Monoclinic Ni4Sn3Sb9 from first principles

The starting structure is Materials Project mp-1220099.

Method
VASP relaxed the atoms and the lattice in PBE, with PBE PAW potentials (Ni_pv, Sn_d, Sb), a 520 eV cutoff, Gaussian smearing of 0.1 eV and 4×4×4 k-points along the computed cell's own vectors. The spins are collinear and spin–orbit coupling is left out, so no moment has an orbital part. An atom's moment is the part within a sphere round it, so the atoms' moments needn't add up to the cell's.

Computing times, on virtual CPUs of a shared Intel Xeon server
Method | k-points | Work | Runs | Total CPU time
PBE (VASP) | 4×4×4 | 1 cell of 16 atoms, relaxed | 4 | 2.9 h
A total includes any relaxation, mostly from another method's geometry, and further runs for band edges, spin states, other properties or references, whose cells and meshes can differ.

The PBE formation energy is against the pure elements, each relaxed by the same method, and has no fitted corrections. In a test on known compounds, such values lay typically 0.05 eV per atom from measured enthalpies, and over 0.18 in one case of ten. It doesn't show whether the crystal is stable against other compounds.

Structure
The crystal is monoclinic (Cm). Its 16-atom cell in JSON:
{"lattice_angstrom": [[6.4842, -4.6434, 0.0075], [6.4842, 4.6434, 0.0075], [-6.4704, 0.0, 6.4696]], "species": ["Ni", "Ni", "Ni", "Ni", "Sn", "Sn", "Sn", "Sb", "Sb", "Sb", "Sb", "Sb", "Sb", "Sb", "Sb", "Sb"], "fractional": [[0.0015, 0.5012, 0.9999], [0.5012, 0.0015, 0.9999], [0.9957, 0.5027, 0.5008], [0.5027, 0.9957, 0.5008], [0.6638, 0.6638, 0.8226], [0.3326, 0.3326, 0.1761], [0.333, 0.333, 0.4942], [0.661, 0.661, 0.5039], [0.8254, 0.4973, 0.1598], [0.179, 0.5054, 0.8422], [0.4973, 0.8254, 0.1598], [0.5054, 0.179, 0.8422], [0.161, 0.8409, 0.6664], [0.8406, 0.1589, 0.3325], [0.1589, 0.8406, 0.3325], [0.8409, 0.161, 0.6664]]}

Spin moments in μB, in the same order of atoms:
PBE: 0.00 0.00 0.00 0.00 0.00 0.00 0.00 0.00 0.00 0.00 0.00 0.00 0.00 0.00 0.00 0.00

Results
Net spin moment of the 16-atom cell: PBE gives 0.00 μB
Formation energy: PBE gives −0.149 eV/atom
Volume: PBE gives 24.38 Å³ per atom

In PBE the state given has no atom with a moment of 0.1 μB or more, and no gap or one of under 0.1 eV. Its spins started with sizes of 1.5 μB on Ni. The crystal was first relaxed from a start with parallel spins, and two other patterns of signs were then tried at that geometry. Both ended with much the same moments as the first. An order that wasn't tried may lie lower. The relaxation kept the symmetry of the atoms and their starting spins. Any distortions of under 0.02 Å were then averaged out.